Relaxed structures: ZrN

Superlattices of ZrN and TiN were built with (001) interfaces. Each has n planes of Zr and then n of Ti, and n was varied. Each stands free: its atoms and lattice relaxed, so the two kinds of layer share one in-plane lattice. The two pure crystals are given unstrained, in the same structure.

ZrTiN2 (P4/mmm), 1 + 1 superlattice, relaxed in PBE:
{"group": "P4/mmm", "cell": {"a": 3.151, "c": 4.434}, "sites": [["N", "1b", 0, 0, 0.5], ["N", "1c", 0.5, 0.5, 0], ["Ti", "1a", 0, 0, 0], ["Zr", "1d", 0.5, 0.5, 0.5]]}

ZrTiN2 (P4/nmm), 2 + 2 superlattice, relaxed in PBE:
{"group": "P4/nmm", "origin": 2, "cell": {"a": 3.155, "c": 8.839}, "sites": [["N", "2c", 0.25, 0.25, 0.1322], ["N", "2c", 0.25, 0.25, 0.6168], ["Ti", "2c", 0.25, 0.25, 0.3854], ["Zr", "2c", 0.25, 0.25, 0.8647]]}

ZrTiN2 (P4/mmm), 3 + 3 superlattice, relaxed in PBE:
{"group": "P4/mmm", "cell": {"a": 3.148, "c": 13.301}, "sites": [["N", "1b", 0, 0, 0.5], ["N", "1c", 0.5, 0.5, 0], ["N", "2g", 0, 0, 0.1766], ["N", "2h", 0.5, 0.5, 0.3434], ["Ti", "1d", 0.5, 0.5, 0.5], ["Ti", "2g", 0, 0, 0.3453], ["Zr", "1a", 0, 0, 0], ["Zr", "2h", 0.5, 0.5, 0.1773]]}

ZrTiN2 (P4/nmm), 4 + 4 superlattice, relaxed in PBE:
{"group": "P4/nmm", "origin": 2, "cell": {"a": 3.151, "c": 17.7}, "sites": [["N", "2c", 0.25, 0.25, 0.1976], ["N", "2c", 0.25, 0.25, 0.4413], ["N", "2c", 0.25, 0.25, 0.676], ["N", "2c", 0.25, 0.25, 0.9326], ["Ti", "2c", 0.25, 0.25, 0.3251], ["Ti", "2c", 0.25, 0.25, 0.5592], ["Zr", "2c", 0.25, 0.25, 0.0646], ["Zr", "2c", 0.25, 0.25, 0.8001]]}
